Relaxed structures from a DFT study of C on Ti's site in SrTiO3 (Pm-3m)

They can include metastable forms and reference structures, such as a clean host or a free molecule. Learned potentials proposed many of the starting structures, and made any amorphous part.

A periodic cell (CO78Sr26Ti25), relaxed in r2SCAN:
130
Lattice="11.72 3.9067 0 0 11.72 -3.9067 3.9067 0 11.72" pbc="T T T"
O 1.803 7.87 -2.043
O 3.871 9.711 -1.969
Ti 5.886 9.758 -1.964
O 7.79 9.911 -2.008
O 5.702 11.734 -2
O 9.869 11.751 -2.004
O 7.759 13.588 -2.019
Ti 9.836 13.696 -1.953
O 5.926 7.835 -1.94
Ti 1.98 9.667 -1.942
Ti 9.789 9.748 -1.945
O 11.693 9.687 -1.913
O 11.727 13.897 -1.945
O 2.123 11.995 -1.846
O 1.92 1.914 -0.165
O 1.994 5.962 -0.05
O 5.688 1.999 0.01
Sr 7.795 3.919 0.007
O 5.712 5.82 -0.031
O 9.756 5.871 -0.032
Sr 3.921 7.782 0.023
Sr 7.807 7.813 0.012
O 1.96 9.832 -0.042
O 5.863 9.806 -0.009
O 9.68 9.803 -0.021
Sr 7.84 11.705 0.024
Sr 11.709 11.691 0.016
O 9.716 13.676 -0.035
Sr 0.05 0.103 0.066
Sr 3.796 3.823 0.09
Sr 11.821 7.684 0.12
Sr 4.061 11.561 0.168
O 7.705 5.878 1.828
O 9.576 3.896 1.945
O 1.891 4.064 1.921
O 5.817 7.827 1.871
O 9.722 7.837 1.937
O 1.917 7.899 1.903
Ti 9.78 9.75 1.946
O 11.664 9.849 1.883
O 9.698 11.75 1.935
O 11.687 13.699 1.887
O 3.637 1.918 2.04
Ti 5.946 1.909 1.973
O 5.747 3.879 1.988
Ti 1.96 5.841 1.957
Ti 5.848 5.846 1.964
Ti 9.766 5.839 1.997
O 11.542 5.795 1.998
O 3.873 5.933 2.01
Ti 1.932 9.749 1.963
Ti 5.889 9.723 1.995
O 3.884 9.814 1.977
O 7.786 9.771 1.97
O 5.871 11.728 1.996
Ti 9.766 13.669 1.954
C 2.564 1.392 2.534
O 2.067 1.869 3.627
Sr 11.78 7.766 3.803
O 5.815 1.9 3.863
Sr 3.888 3.92 3.895
Sr 7.805 3.914 3.932
Sr 11.723 3.928 3.912
O 9.575 5.876 3.901
O 5.893 5.956 3.897
Sr 3.887 7.817 3.899
Sr 7.811 7.812 3.914
O 5.847 9.682 3.906
O 9.765 9.801 3.896
O 13.579 9.883 3.896
Sr 3.893 11.699 3.925
Sr 7.816 11.71 3.894
Sr 11.703 11.724 3.905
O 9.796 13.683 3.883
O 13.599 13.706 3.897
O 11.723 5.926 5.65
O 5.783 3.938 5.742
O 13.696 7.812 5.703
O 5.757 11.722 5.69
O 3.861 1.934 5.801
O 7.788 2.025 5.834
O 9.773 3.934 5.838
O 13.621 3.958 5.812
O 3.874 5.941 5.779
O 9.688 7.833 5.829
O 3.879 9.72 5.832
Ti 9.772 9.756 5.849
Ti 13.656 9.761 5.829
O 7.791 9.853 5.85
Ti 5.852 1.954 5.882
Ti 5.852 5.849 5.871
O 7.783 5.84 5.941
Ti 13.667 5.846 5.946
Ti 9.764 5.861 5.861
O 11.698 9.725 5.886
Ti 5.852 9.766 5.876
O 9.822 11.741 5.87
O 13.577 11.753 5.881
Ti 9.735 13.674 5.872
Ti 13.669 13.691 5.883
O 11.676 13.781 5.919
O 5.889 7.85 5.954
O 5.8 2.074 7.73
Sr 3.898 3.917 7.815
Sr 7.802 3.898 7.808
Sr 11.686 3.891 7.841
O 5.734 5.827 7.792
O 9.85 5.897 7.775
O 13.566 5.915 7.756
Sr 3.875 7.788 7.765
Sr 7.835 7.806 7.785
Sr 11.692 7.832 7.813
O 13.693 9.737 7.782
O 9.728 9.755 7.801
O 5.829 9.975 7.831
Sr 7.811 11.728 7.795
Sr 11.736 11.702 7.783
O 13.68 13.725 7.805
O 7.794 1.873 9.64
O 7.777 6.007 9.629
O 3.85 2.066 9.673
O 9.63 3.922 9.712
O 13.713 3.94 9.717
O 13.522 7.83 9.743
Ti 5.856 1.909 9.777
O 5.943 3.939 9.769
Ti 5.863 5.793 9.769
Ti 9.746 5.84 9.791
O 11.676 5.781 9.803
Ti 13.666 5.869 9.829

A periodic cell (CO36Sr12Ti11, charge +4), relaxed in HSE06:
60
Lattice="3.9067 7.8133 3.9067 3.9067 3.9067 -7.8133 -3.9067 7.8133 -3.9067" pbc="T T T"
O 1.965 7.835 -9.699
Ti 1.947 9.655 -9.74
O -0.012 9.761 -9.745
C 1.255 12.966 -9.4
O 1.589 13.292 -8.214
Sr 3.826 11.77 -7.882
Sr 0.033 7.799 -7.808
O 1.936 9.858 -7.828
Sr -0.173 11.561 -7.655
O 4.14 5.715 -6.054
Ti -2.01 9.709 -6.067
O 1.954 15.585 -6.083
O 3.899 13.685 -6.017
Ti 1.815 5.826 -5.914
O 2.037 7.788 -5.918
O 3.953 9.702 -5.863
Ti 1.954 9.757 -5.862
O 0.028 5.921 -5.818
O -0.021 9.762 -5.807
O 1.989 11.739 -5.835
Ti 1.967 13.709 -5.737
O -1.922 7.882 -5.634
Sr 3.943 7.732 -3.996
O 5.916 9.809 -3.966
Sr 3.908 11.707 -3.969
Sr 0.146 11.861 -4.031
O 2.019 5.849 -3.911
Sr 0.052 7.814 -3.917
O 1.92 9.745 -3.912
O 5.789 13.612 -3.922
O 2.031 13.819 -3.949
O 1.895 17.453 -3.929
O -1.204 10.526 -2.51
O -2.102 8.036 -2.156
Ti 5.917 9.754 -2.125
O -0.041 5.92 -1.989
Ti 1.944 5.884 -2.011
O 3.911 9.739 -2.033
Ti 2.097 9.806 -2.029
O 2.029 11.781 -2.034
O 0.049 13.749 -2.04
O 1.934 3.844 -1.896
O 3.912 5.875 -1.945
O 1.882 7.843 -1.913
O 5.847 11.695 -1.929
Ti 1.889 13.683 -1.865
O 0.019 1.944 -1.826
O -0.089 9.967 -1.831
O -1.737 11.635 -1.797
Sr 3.856 7.82 -0.095
Sr -0.023 3.928 -0.033
O 1.945 5.789 -0.012
O 2.026 9.855 -0.013
Sr 0.056 11.734 0.018
Sr 3.9 11.737 -0.032
O 1.912 13.623 0.012
Ti 1.939 5.957 1.822
O 1.942 7.816 1.85
Ti 1.937 9.749 1.89
Sr 3.83 7.779 3.815

A periodic cell (CO36Sr12Ti11, charge +3, net moment 1 μB), relaxed in HSE06:
60
Lattice="3.9067 7.8133 3.9067 3.9067 3.9067 -7.8133 -3.9067 7.8133 -3.9067" pbc="T T T"
O 0.072 9.806 -9.822
O 0.793 12.763 -9.817
O 2.305 13.774 -8.009
O 1.947 9.898 -7.889
O 2.087 5.842 -7.839
Sr -0.013 7.803 -7.755
Sr -0.05 11.614 -7.667
Sr 4.047 15.756 -7.642
O 0.025 13.635 -6.011
Ti 1.778 5.804 -5.854
O 1.923 7.797 -5.942
O 3.962 9.581 -5.898
O 0.032 9.783 -5.898
O 2.065 11.728 -5.926
O 5.781 11.672 -5.877
O 1.964 15.623 -5.881
Ti -1.964 9.708 -5.823
Ti 1.954 9.712 -5.829
Ti 5.853 9.848 -5.838
O 3.937 13.739 -5.752
Ti 2.018 13.64 -5.726
O 3.9 5.936 -5.632
O -2.041 9.701 -4.107
O 1.857 5.876 -3.957
O 5.853 9.707 -3.965
O 2.003 17.599 -4.013
Sr 0.075 3.846 -3.901
O -1.926 5.991 -3.885
Sr 0.019 7.846 -3.911
O 1.931 9.772 -3.918
Sr -0.007 11.645 -3.901
Sr 3.883 11.674 -3.885
O 1.873 13.6 -3.946
Sr 3.956 7.83 -3.831
O 3.86 13.591 -2.059
O 1.979 15.567 -2.094
O 1.863 3.932 -2.033
Ti 2.005 5.842 -1.96
O 5.887 11.734 -2.022
O -1.833 3.905 -1.949
Ti -1.855 5.676 -1.888
O -0.041 6.056 -1.948
O 2 7.83 -1.937
O -0.281 9.575 -1.948
Ti 2.091 9.757 -1.885
O 3.89 9.818 -1.937
Ti 5.978 9.759 -1.925
O 1.837 11.694 -1.911
O -0.014 13.688 -1.934
Ti 1.884 13.665 -1.884
O -1.635 11.345 -1.849
C -1.224 10.23 -1.368
O 2.01 5.741 -0.002
Sr 0.066 7.766 0.045
Sr 3.961 7.787 -0.031
O 1.842 9.766 -0.01
Sr 0.117 3.798 0.054
O 3.864 9.664 1.789
Ti 1.988 9.721 1.986
Sr 3.854 7.761 3.796

A periodic cell (CO36Sr12Ti11, charge +2), relaxed in HSE06:
60
Lattice="3.9067 7.8133 3.9067 3.9067 3.9067 -7.8133 -3.9067 7.8133 -3.9067" pbc="T T T"
O 0.086 9.821 -9.854
O 1.149 13.024 -9.693
C 2.315 13.914 -9.222
O 2.067 5.876 -7.861
O 1.953 9.87 -7.905
Sr 0.009 7.774 -7.782
Sr -0.016 11.705 -7.753
O 2.171 13.829 -7.849
O 2.035 3.942 -5.963
O 0.043 9.805 -5.965
O 0.005 13.643 -5.97
O 1.909 7.808 -5.922
O 3.943 9.617 -5.868
Ti -1.944 9.718 -5.893
Ti 1.938 9.717 -5.858
O 2.061 11.718 -5.925
O 5.792 11.67 -5.85
Ti 1.837 5.797 -5.848
Ti 5.857 9.852 -5.825
Ti 2.011 13.616 -5.775
O 3.938 13.717 -5.754
O 1.969 15.647 -5.809
O 3.895 6.024 -5.717
O -1.962 9.73 -4.187
O 2.006 2.044 -4.04
O 5.846 9.689 -3.952
Sr 0.07 3.855 -3.924
O 1.84 5.865 -3.939
O -1.902 6.028 -3.895
Sr 3.964 7.8 -3.878
Sr -3.858 7.856 -3.921
Sr 0.014 7.854 -3.892
O 1.869 9.783 -3.9
Sr -0.06 11.607 -3.858
Sr 3.879 11.681 -3.905
O 1.878 13.57 -3.944
O 3.89 13.564 -2.057
O 1.998 15.565 -2.145
O -1.842 3.892 -2.008
O 1.858 3.945 -2.04
Ti 1.984 5.823 -1.971
Ti 5.999 9.731 -1.952
O 3.888 9.836 -1.957
Ti -1.856 5.655 -1.925
O -0.039 6.038 -1.944
O 1.994 7.833 -1.945
Ti 2.101 9.739 -1.908
O 1.815 11.685 -1.893
O -0.011 13.69 -1.913
Ti 1.899 13.662 -1.912
O -0.474 9.405 -1.846
O -1.756 11.28 -1.84
O 1.999 5.743 0.025
Sr 0.056 7.769 0.036
Sr 3.957 7.753 -0.041
O 1.85 9.734 -0.019
Sr 0.16 3.778 0.117
Sr 0.059 11.741 0.055
O 3.874 9.649 1.782
Ti 1.995 9.715 1.971

A periodic cell (CO36Sr12Ti11), relaxed in HSE06:
60
Lattice="3.9067 7.8133 3.9067 3.9067 3.9067 -7.8133 -3.9067 7.8133 -3.9067" pbc="T T T"
O 0.011 10.033 -9.758
Sr 0.12 11.829 -7.871
O 1.902 5.952 -7.829
O 1.925 9.837 -7.832
O 1.927 13.757 -7.637
Ti -1.906 9.775 -6.013
O 3.748 5.695 -5.871
Ti 2.011 5.784 -5.92
O 5.712 7.979 -5.924
Ti 1.98 9.791 -5.891
O 3.857 9.951 -5.851
Ti 1.987 13.678 -5.891
O 5.667 15.661 -5.929
O 2.024 7.84 -5.836
O -0.031 9.664 -5.845
O 1.792 11.732 -5.828
O 3.903 13.553 -5.803
O 2.117 15.69 -5.714
Sr 0.18 7.646 -4.095
Sr 4.012 7.68 -4.054
O 1.937 2.089 -3.881
O 1.908 5.764 -3.875
O -1.955 5.965 -3.862
Sr -3.849 7.816 -3.938
O 5.846 9.728 -3.87
O 1.919 9.803 -3.883
Sr 0.029 11.716 -3.91
Sr 3.892 11.728 -3.932
Sr 3.939 15.57 -3.891
O 1.89 13.642 -3.827
O -1.809 9.592 -3.615
C -1.29 9.197 -2.514
Ti -1.917 5.706 -1.995
Ti 1.984 5.843 -1.952
O 1.745 7.821 -2.022
O -1.665 8.092 -1.987
Ti 2.097 9.688 -2
O -0.259 9.804 -2.046
Ti 5.968 9.77 -2.042
O 5.626 11.694 -2.016
Ti 1.944 13.642 -1.975
O 3.82 13.737 -1.951
O 1.838 15.683 -1.972
O 0.011 2.101 -1.881
O -0.044 5.715 -1.926
O 3.853 6.011 -1.915
O 3.876 9.6 -1.934
O 1.935 11.674 -1.873
O -0.023 13.628 -1.908
O 2.054 3.9 -1.755
Sr -0.093 11.6 -0.125
O 1.927 6.018 0.004
Sr 0.023 7.806 0.005
Sr 3.937 7.76 0.002
O 1.888 9.705 -0.009
Sr 3.908 11.714 -0.04
Sr 0.073 3.823 0.07
Ti 1.966 5.809 1.908
Ti 1.967 9.687 1.948
O 2.069 7.882 2.048

A periodic cell (CO36Sr12Ti11, charge +1, net moment 1 μB), relaxed in HSE06:
60
Lattice="3.9067 7.8133 3.9067 3.9067 3.9067 -7.8133 -3.9067 7.8133 -3.9067" pbc="T T T"
Ti 1.894 9.638 -9.722
O 0.031 9.873 -9.713
O 1.928 11.995 -9.648
C 1.352 13.072 -9.254
O 1.69 13.6 -8.137
Sr 3.784 15.531 -7.9
O 1.897 5.947 -7.796
Sr 3.952 7.782 -7.76
O 1.954 9.739 -7.821
Sr -0.163 11.579 -7.64
O 4.227 5.686 -5.98
Ti -2.063 9.682 -5.959
O 1.882 11.743 -5.968
O 3.902 13.62 -6.041
O 2.034 15.587 -5.952
O 5.772 7.989 -5.944
O -0.045 9.694 -5.853
Ti 5.834 9.713 -5.881
Ti 5.814 13.602 -5.864
Ti 1.806 5.872 -5.829
O 0.028 6.024 -5.77
O 2.142 7.828 -5.835
Ti 2.017 9.768 -5.808
O 3.894 9.941 -5.835
O 0.031 13.71 -5.8
Ti 1.911 13.618 -5.704
O -1.574 9.717 -4.119
Sr -0.009 3.899 -3.887
O 2.075 5.857 -3.942
O -2.012 6.025 -3.901
Sr 3.893 7.796 -3.895
O 5.962 9.806 -3.929
O 1.949 9.859 -3.936
Sr 3.91 11.686 -3.877
Sr 7.753 11.681 -3.912
O 2.079 13.62 -3.935
Sr 3.88 15.616 -3.899
Sr 0.017 7.866 -3.796
Sr -0.072 11.631 -3.796
O 4.013 9.739 -2.064
O 1.837 15.618 -2.116
O 1.935 3.959 -1.975
O -0.034 5.946 -2.015
O 2.001 7.837 -2.021
Ti 5.837 9.746 -2.018
O 5.83 11.78 -1.995
O 0.032 13.621 -2.04
Ti 1.924 5.858 -1.939
Ti 1.936 9.764 -1.91
O 2.12 11.797 -1.888
Ti 1.877 13.666 -1.851
O 0.029 2.039 -1.783
O 0.212 9.864 -1.825
O 1.897 5.977 -0.044
Sr -0.024 7.813 -0.029
Sr 3.85 7.787 -0.043
O 2.176 9.763 0.033
O 5.816 9.794 -0.044
O 1.901 11.769 1.883
O 2.05 7.895 1.988

A periodic cell (CO36Sr12Ti11, charge -2), relaxed in HSE06:
60
Lattice="3.9067 7.8133 3.9067 3.9067 3.9067 -7.8133 -3.9067 7.8133 -3.9067" pbc="T T T"
O -0.028 9.949 -9.726
Sr 0.149 11.781 -7.851
O 1.997 9.825 -7.794
Sr 3.942 15.693 -7.758
Sr 4.004 7.73 -7.687
Sr 3.913 11.705 -7.735
O 1.95 13.534 -7.634
O -0.024 9.585 -6.027
O 2.116 15.646 -5.953
O 2.061 7.817 -5.927
Ti -1.894 9.825 -5.887
Ti 1.996 13.689 -5.87
O 3.696 5.637 -5.801
Ti 1.964 5.842 -5.823
O 5.652 8.022 -5.763
Ti 1.957 9.769 -5.836
Ti 5.886 9.782 -5.796
O 3.826 9.988 -5.769
O 3.867 13.488 -5.772
Ti 5.891 13.677 -5.818
O 5.593 15.564 -5.812
O 1.714 11.698 -5.728
O -1.92 9.924 -4.124
Sr 4.01 7.66 -4.001
Sr -0.015 7.8 -3.987
Sr -0.005 3.904 -3.884
O 1.815 5.995 -3.896
O 1.735 9.662 -3.895
O 5.886 9.953 -3.886
Sr -0.013 11.812 -3.94
Sr 3.917 11.753 -3.883
O 5.845 13.583 -3.916
O 1.859 13.752 -3.87
Sr 3.917 15.601 -3.913
Sr -3.739 7.929 -3.79
O 2.173 3.936 -2.161
O -1.68 7.59 -2.102
O 3.839 9.516 -2.064
O 1.988 11.646 -2.081
O -0.048 2.136 -2.004
Ti 2.084 9.722 -1.974
Ti 1.942 13.697 -1.952
O 3.807 13.797 -2.001
O -0.003 5.492 -1.914
Ti -1.846 5.841 -1.916
Ti 1.95 5.878 -1.949
O 3.825 6.091 -1.936
O 1.597 7.831 -1.894
C -1.443 9.825 -1.945
Ti 5.946 9.803 -1.934
O -0.268 9.963 -1.923
O 5.562 11.694 -1.853
O -0.036 13.565 -1.948
O 1.78 15.612 -1.876
O 5.727 9.65 -0.08
O 1.85 9.84 -0.074
O 1.902 5.814 -0.026
O 1.929 13.5 -0.02
Sr 3.926 7.799 0.052
O 2.055 7.872 1.818

A periodic cell (CO36Sr12Ti11, charge +4), relaxed in DD-RSH-CAM:
60
Lattice="3.9067 7.8133 3.9067 3.9067 3.9067 -7.8133 -3.9067 7.8133 -3.9067" pbc="T T T"
O 1.963 7.83 -9.712
Ti 1.943 9.647 -9.744
C 1.249 12.961 -9.397
O 1.581 13.284 -8.222
Sr 3.821 11.777 -7.889
Sr 0.041 7.794 -7.804
O 1.938 9.84 -7.835
Sr -0.165 11.565 -7.646
Ti -2.008 9.712 -6.079
O 1.956 15.579 -6.065
O 4.144 5.706 -6.05
O 3.891 13.684 -6
Ti 1.808 5.824 -5.911
O 2.031 7.785 -5.908
O 3.954 9.709 -5.865
Ti 1.957 9.756 -5.866
O 0.025 5.917 -5.823
O -0.022 9.754 -5.824
O 1.992 11.737 -5.829
O 3.895 17.562 -5.845
O -1.928 7.885 -5.663
Ti 1.963 13.706 -5.724
Sr 3.952 7.723 -3.998
O 5.913 9.807 -3.963
Sr 3.919 11.708 -3.966
Sr 0.135 11.853 -4.036
O 2.003 5.844 -3.911
Sr 0.049 7.814 -3.922
O 1.929 9.756 -3.914
O 5.797 13.62 -3.92
O 2.022 13.805 -3.944
O 1.899 17.461 -3.935
O -1.184 10.548 -2.486
O -2.11 8.038 -2.15
Ti 5.917 9.755 -2.123
O -0.044 5.913 -1.986
Ti 1.942 5.887 -2.005
O 3.913 9.743 -2.035
Ti 2.102 9.809 -2.028
O 2.033 11.78 -2.027
O 0.05 13.756 -2.034
O 0.022 1.939 -1.851
O 1.926 3.842 -1.912
O 3.91 5.875 -1.939
O 1.887 7.844 -1.926
O 5.842 11.697 -1.938
Ti 1.891 13.683 -1.863
O -0.081 9.987 -1.815
O -1.72 11.646 -1.785
Sr 3.847 7.822 -0.105
Sr -0.025 3.93 -0.033
O 1.949 5.802 -0.008
O 2.023 9.845 -0.014
Sr 0.055 11.735 0.019
Sr 3.891 11.738 -0.04
O 1.915 13.63 0.011
Ti 1.943 5.966 1.831
O 1.943 7.819 1.857
Ti 1.936 9.748 1.89
Sr 3.832 7.779 3.821

A periodic cell (CO36Sr12Ti11, charge +3, net moment 1 μB), relaxed in DD-RSH-CAM:
60
Lattice="3.9067 7.8133 3.9067 3.9067 3.9067 -7.8133 -3.9067 7.8133 -3.9067" pbc="T T T"
O 0.07 9.808 -9.82
O 0.762 12.805 -9.821
O 2.305 13.766 -8.015
O 1.949 9.883 -7.884
O 2.069 5.835 -7.835
Sr -0.02 7.801 -7.76
Sr -0.052 11.613 -7.665
Sr 4.044 15.758 -7.643
O 0.027 13.642 -6.004
Ti 1.77 5.809 -5.852
O 1.914 7.8 -5.932
O 3.966 9.593 -5.888
O 0.037 9.779 -5.905
O 2.05 11.73 -5.925
O 5.792 11.673 -5.88
O 1.971 15.622 -5.883
Ti -1.967 9.705 -5.835
Ti 1.954 9.71 -5.829
Ti 5.858 9.86 -5.841
O 3.936 13.719 -5.766
Ti 2.017 13.641 -5.721
O 3.872 5.965 -5.644
O -2.026 9.708 -4.126
O 1.854 5.878 -3.952
O 5.863 9.72 -3.96
O 2.001 17.596 -4.016
Sr 0.083 3.846 -3.897
O -1.932 5.975 -3.885
Sr 0.021 7.845 -3.91
O 1.93 9.766 -3.918
Sr -0.009 11.639 -3.9
Sr 3.877 11.674 -3.889
O 1.883 13.604 -3.942
Sr 3.963 7.83 -3.834
O 3.859 13.599 -2.05
O 1.977 15.562 -2.085
O 1.882 3.935 -2.032
Ti 2.005 5.84 -1.968
O 5.878 11.736 -2.01
O -1.848 3.897 -1.948
Ti -1.857 5.668 -1.887
O -0.041 6.037 -1.948
O 1.993 7.829 -1.941
O -0.279 9.578 -1.936
Ti 2.096 9.757 -1.887
O 3.89 9.807 -1.945
Ti 5.975 9.761 -1.928
O 1.849 11.691 -1.916
O -0.01 13.685 -1.933
Ti 1.889 13.659 -1.888
O -1.621 11.334 -1.838
C -1.218 10.226 -1.36
O 2.008 5.746 0.002
Sr 0.062 7.759 0.041
Sr 3.966 7.789 -0.032
O 1.858 9.761 -0.011
Sr 0.128 3.797 0.058
O 3.862 9.675 1.803
Ti 1.986 9.722 1.986
Sr 3.86 7.765 3.788

A periodic cell (CO36Sr12Ti11, charge +2), relaxed in DD-RSH-CAM:
60
Lattice="3.9067 7.8133 3.9067 3.9067 3.9067 -7.8133 -3.9067 7.8133 -3.9067" pbc="T T T"
O 0.088 9.82 -9.851
O 1.127 13.048 -9.689
C 2.281 13.91 -9.208
O 2.057 5.866 -7.859
O 1.959 9.859 -7.902
O 2.141 13.826 -7.842
Sr -0.016 11.703 -7.748
O 0.046 9.797 -5.967
O 2.036 3.944 -5.944
O 1.911 7.81 -5.918
O 3.948 9.633 -5.858
Ti -1.943 9.719 -5.903
Ti 1.938 9.716 -5.86
O 2.045 11.72 -5.925
O 5.807 11.675 -5.861
Ti 1.834 5.804 -5.848
Ti 5.861 9.868 -5.826
Ti 2.011 13.619 -5.778
O 3.937 13.699 -5.776
O 1.984 15.649 -5.82
O 3.883 6.042 -5.724
O -1.959 9.73 -4.197
O 2.008 2.032 -4.039
Sr 0.081 3.854 -3.921
O 1.846 5.869 -3.935
O -1.908 6.01 -3.898
Sr 3.972 7.801 -3.882
Sr -3.852 7.864 -3.923
Sr 0.016 7.859 -3.886
O 5.86 9.707 -3.948
O 1.869 9.777 -3.899
Sr 3.88 11.69 -3.909
O 1.897 13.581 -3.947
Sr 3.911 15.581 -3.873
Sr -0.064 11.603 -3.85
O 3.913 5.839 -2.052
O 1.992 15.562 -2.13
O -1.86 3.885 -2.008
O 1.882 3.948 -2.044
Ti 1.989 5.825 -1.974
O -0.036 6.017 -1.953
Ti 6.005 9.734 -1.954
O 3.897 9.826 -1.967
O 3.891 13.572 -2.046
Ti -1.858 5.646 -1.926
O 1.982 7.835 -1.946
Ti 2.117 9.742 -1.912
O 1.829 11.682 -1.904
O -0.008 13.68 -1.923
Ti 1.9 13.661 -1.919
O -0.518 9.395 -1.825
O -1.77 11.272 -1.824
O 1.993 5.746 0.029
Sr 0.054 7.766 0.029
Sr 3.968 7.755 -0.042
O 1.864 9.734 -0.025
Sr 0.053 11.731 0.039
Sr 0.171 3.775 0.124
O 3.876 9.664 1.788
Ti 1.998 9.719 1.968

A periodic cell (CO36Sr12Ti11), relaxed in DD-RSH-CAM:
60
Lattice="3.9067 7.8133 3.9067 3.9067 3.9067 -7.8133 -3.9067 7.8133 -3.9067" pbc="T T T"
O 0.012 10.01 -9.762
Sr 0.128 11.84 -7.884
O 1.898 5.934 -7.829
O 1.923 9.846 -7.839
O 1.924 13.753 -7.609
Ti -1.904 9.77 -6.029
O 3.72 5.716 -5.871
Ti 1.993 5.777 -5.921
O 5.729 8.008 -5.908
Ti 1.978 9.79 -5.891
Ti 1.987 13.671 -5.875
O 5.694 15.652 -5.913
O 2.002 7.838 -5.844
O -0.031 9.686 -5.848
O 3.855 9.938 -5.849
O 1.81 11.728 -5.815
O 3.905 13.572 -5.795
O 2.097 15.689 -5.724
Sr 0.176 7.65 -4.094
Sr 4.019 7.67 -4.066
O 1.936 2.075 -3.886
O 1.905 5.78 -3.869
O -1.954 5.946 -3.863
Sr -3.841 7.817 -3.942
O 5.853 9.742 -3.867
O 1.918 9.799 -3.885
Sr 0.02 11.719 -3.91
Sr 3.891 11.726 -3.932
Sr 3.937 15.567 -3.89
O 1.893 13.651 -3.824
O -1.804 9.589 -3.609
C -1.289 9.193 -2.518
O -0.26 9.789 -2.055
Ti -1.914 5.692 -1.996
O 1.768 7.819 -2.011
O -1.667 8.099 -1.995
Ti 2.107 9.684 -2.004
Ti 5.967 9.77 -2.037
O 5.642 11.691 -2.015
Ti 1.94 13.641 -1.97
O 1.856 15.681 -1.974
O 0.014 2.084 -1.879
O -0.045 5.733 -1.934
Ti 1.979 5.84 -1.943
O 3.85 5.988 -1.907
O 3.879 9.629 -1.932
O 1.922 11.67 -1.886
O -0.018 13.655 -1.911
O 3.818 13.725 -1.942
O 2.033 3.89 -1.763
Sr -0.102 11.587 -0.138
O 1.928 6.018 0.003
Sr 0.019 7.805 0.004
Sr 3.933 7.762 0.002
O 1.888 9.713 -0.013
Sr 3.916 11.714 -0.043
Sr 0.088 3.822 0.087
Ti 1.969 5.829 1.907
Ti 1.964 9.693 1.949
O 2.046 7.888 2.036

A periodic cell (CO36Sr12Ti11, charge -2), relaxed in DD-RSH-CAM:
60
Lattice="3.9067 7.8133 3.9067 3.9067 3.9067 -7.8133 -3.9067 7.8133 -3.9067" pbc="T T T"
O -0.033 9.927 -9.732
Sr 0.157 11.786 -7.856
O 1.989 9.814 -7.792
Sr 3.944 15.694 -7.756
Sr 4.019 7.731 -7.679
Sr 3.912 11.704 -7.734
O 1.946 13.544 -7.609
O -0.021 9.604 -6.022
O 2.034 7.817 -5.918
Ti -1.89 9.824 -5.902
Ti 1.999 13.689 -5.856
O 2.099 15.646 -5.938
O 3.677 5.662 -5.8
Ti 1.95 5.841 -5.824
O 5.67 8.045 -5.775
Ti 1.954 9.768 -5.836
Ti 5.893 9.796 -5.794
O 3.825 9.969 -5.776
O 3.867 13.508 -5.761
Ti 5.888 13.675 -5.818
O 5.611 15.56 -5.822
O 1.732 11.696 -5.73
O -1.933 9.915 -4.148
Sr 4.031 7.65 -4.009
Sr -0.017 7.797 -3.982
Sr 0.003 3.907 -3.879
O 1.81 5.986 -3.896
O 1.739 9.671 -3.892
O 5.877 9.937 -3.884
Sr -0.016 11.813 -3.948
Sr 3.921 11.752 -3.888
O 5.846 13.597 -3.918
O 1.857 13.738 -3.865
Sr 3.924 15.606 -3.909
Sr -3.71 7.941 -3.774
O 2.153 3.938 -2.153
O -1.703 7.567 -2.094
O 3.839 9.541 -2.052
O 1.968 11.642 -2.075
O -0.051 2.114 -2.015
Ti 2.091 9.722 -1.977
C -1.439 9.819 -1.951
Ti 1.939 13.694 -1.952
O 3.807 13.776 -1.998
O -0.001 5.51 -1.914
Ti -1.844 5.825 -1.913
Ti 1.947 5.877 -1.95
O 3.824 6.071 -1.937
O 1.614 7.834 -1.902
Ti 5.94 9.801 -1.938
O -0.28 9.945 -1.932
O 5.58 11.693 -1.86
O -0.03 13.593 -1.949
O 1.804 15.608 -1.889
O 5.736 9.662 -0.083
O 1.843 9.831 -0.081
O 1.905 5.829 -0.03
O 1.933 13.502 -0.022
Sr 3.928 7.8 0.056
O 2.028 7.876 1.825

A periodic cell (CO36Sr12Ti11, charge +1, net moment 1 μB), relaxed in DD-RSH-CAM:
60
Lattice="3.9067 7.8133 3.9067 3.9067 3.9067 -7.8133 -3.9067 7.8133 -3.9067" pbc="T T T"
Ti 1.898 9.63 -9.723
O 0.03 9.853 -9.716
O 1.916 11.991 -9.643
C 1.348 13.063 -9.255
O 1.685 13.589 -8.149
Sr 3.77 15.517 -7.913
O 1.906 5.94 -7.796
Sr 3.95 7.79 -7.763
O 1.962 9.746 -7.829
Sr -0.159 11.578 -7.632
O 4.234 5.681 -5.979
Ti -2.042 9.684 -5.977
O 1.892 11.746 -5.952
O 3.901 13.631 -6.022
O 2.022 15.587 -5.954
O 1.932 3.965 -5.893
O -0.037 9.711 -5.856
Ti 5.827 9.731 -5.883
Ti 5.824 13.607 -5.867
Ti 1.796 5.868 -5.834
O 0.022 6.007 -5.779
O 2.125 7.825 -5.839
Ti 2.002 9.77 -5.815
O 3.891 9.927 -5.844
O 0.03 13.702 -5.809
Ti 1.91 13.623 -5.697
O -1.604 9.726 -4.094
O 2.064 5.865 -3.945
O -2.008 6.017 -3.897
Sr 3.895 7.797 -3.899
O 1.961 9.847 -3.94
O 5.949 9.813 -3.924
Sr 3.91 11.678 -3.879
Sr 7.742 11.678 -3.915
O 2.066 13.634 -3.932
Sr 3.895 15.621 -3.895
Sr 0.013 7.868 -3.796
Sr -0.073 11.638 -3.784
O 4.012 9.747 -2.051
O 1.859 15.624 -2.102
O 1.934 3.962 -1.98
O -0.031 5.953 -2.015
O 2.008 7.834 -2.021
Ti 5.839 9.748 -2.024
O 0.033 13.642 -2.023
Ti 1.928 5.862 -1.94
Ti 1.952 9.763 -1.914
O 2.1 11.801 -1.893
O 0.041 2.024 -1.796
O 0.226 9.851 -1.843
Ti 1.877 13.669 -1.849
O 1.902 5.977 -0.046
Sr -0.026 7.814 -0.027
Sr 3.845 7.787 -0.042
O 2.164 9.764 0.035
O 5.821 9.788 -0.041
Sr 3.896 11.709 0.015
O 1.88 4.1 1.875
O 1.92 11.763 1.896
O 2.035 7.897 1.985
